Relaxed structures: SnO

Shear strain was applied to SnO between [001] and [110]. The strain is the decrease of the right angle between them, in hundredths of a radian. Only the atoms relaxed in the strained cells.

SnO (P4/nmm), +1.2% shear strain between [001] and [110], relaxed in r2SCAN+D3(BJ):
{"group": "C2/m", "cell": {"a": 5.367, "b": 5.367, "c": 4.787, "beta": 90.69}, "sites": [["O", "4g", 0, 0.2503, 0], ["Sn", "4i", 0.248, 0.5, 0.7607]]}

SnO (P4/nmm), +1.2% shear strain between [001] and [110], relaxed in rVV10:
{"group": "C2/m", "cell": {"a": 5.502, "b": 5.502, "c": 4.947, "beta": 90.69}, "sites": [["O", "4g", 0, 0.2503, 0], ["Sn", "4i", 0.248, 0.5, 0.7646]]}

SnO (P4/nmm), +2.4% shear strain between [001] and [110], relaxed in r2SCAN+D3(BJ):
{"group": "C2/m", "cell": {"a": 5.368, "b": 5.367, "c": 4.787, "beta": 91.38}, "sites": [["O", "4g", 0, 0.2507, 0], ["Sn", "4i", 0.2459, 0.5, 0.7607]]}

SnO (P4/nmm), +2.4% shear strain between [001] and [110], relaxed in rVV10:
{"group": "C2/m", "cell": {"a": 5.502, "b": 5.502, "c": 4.947, "beta": 91.38}, "sites": [["O", "4g", 0, 0.2506, 0], ["Sn", "4i", 0.246, 0.5, 0.7646]]}

SnO (P4/nmm), +3.6% shear strain between [001] and [110], relaxed in r2SCAN+D3(BJ):
{"group": "C2/m", "cell": {"a": 5.368, "b": 5.367, "c": 4.788, "beta": 92.06}, "sites": [["O", "4g", 0, 0.251, 0], ["Sn", "4i", 0.2439, 0.5, 0.7607]]}

SnO (P4/nmm), +3.6% shear strain between [001] and [110], relaxed in rVV10:
{"group": "C2/m", "cell": {"a": 5.502, "b": 5.502, "c": 4.947, "beta": 92.06}, "sites": [["O", "4g", 0, 0.2509, 0], ["Sn", "4i", 0.244, 0.5, 0.7646]]}
